Computed properties of Ta3P5 (Cmcm)

Ta3P5 was modelled from Ta3N5 (Cmcm) by replacing N by P.

How was it computed?
Our DFT code relaxed the cell in PBEsol, with our DFT code's soft PAW datasets, plane waves to 420 eV, Gaussian smearing of 0.1 eV. A copy was also relaxed with the hybrid HSE06 (our DFT code) and the hybrid HSE03+SOC (our DFT code).

Computing times, on virtual CPUs of a shared AMD EPYC server
Method | k-points | One run
PBEsol (our DFT code) | 7×7×3 | 41 s on 1 CPU
r2SCAN (VASP) | 7×7×3 | not given
HSE03+SOC (our DFT code) | 7×7×3 | 3.7 min on 16 CPUs
HSE06 (our DFT code) | 7×7×3 | 59 s on 8 CPUs
One run is the wall time to compute the 16-atom cell from scratch, at fixed geometry with those k-points, plus any analysis of its bands, orbitals and charges, which differs between methods.

An atom moved by 0.9 Å as the cell relaxed, so its bonds may not be those that it was built with. PBEsol: This metal's phonons change too much with the k-mesh or smearing to give. The formation energy's elemental references include orthorhombic P. HSE06 tends to make a metal's bands too wide and its moments too large, so a GGA is often nearer to measurement. HSE03+SOC tends to make a metal's bands too wide and its moments too large, so a GGA is often nearer to measurement. HSE03 is the screened hybrid HSE with about the range that was first printed for it, which is shorter than HSE06's. The density of states is a broadened average over interpolated bands, and can be 20% or more from the value at the Fermi level itself. A review of the runs doubts the volume per atom from r2SCAN (VASP) and PET-OMat-S, as this method may have relaxed the cell to another structure than the given one.

Where are the atoms?
{"space_group": "Cmcm (No. 63)", "abc_angstrom": [4.89, 10.576, 10.594], "angles": [90, 90, 90], "sites": [["P", "4c", 0, 0.2739, 0.25], ["P", "8f", 0, 0.0353, 0.6485], ["P", "8f", 0, 0.6062, 0.0479], ["Ta", "4c", 0, 0.7495, 0.25], ["Ta", "8f", 0, 0.1729, 0.0445]]}

What does the calculation predict?
Property | PBEsol | HSE06 | HSE03+SOC
Formation energy (eV/atom) | −0.363 | −0.359 | n/a
Volume per atom (Å³) | 17.12 | 17.40 | 17.47
Bulk modulus (GPa) | 109 | n/a | n/a
Density of states within 0.4 eV of E_F (states/eV per atom) | 0.43 | 0.33 | 0.37

It has no band gap in PBEsol, and the states at the Fermi level are mainly Ta d and P p. It has none in HSE03+SOC or HSE06 either. The machine-learned potential PET-OMat-S disagrees on the volume per atom, giving 19.13 Å³. r2SCAN in the program VASP disagrees on the volume per atom, giving 18.93 Å³.

What is known of its stability?
At 0 K, PBEsol finds no imaginary vibration at the zone centre, though the machine-learned potential PET-OMat-S finds a vibration that is very soft or unstable.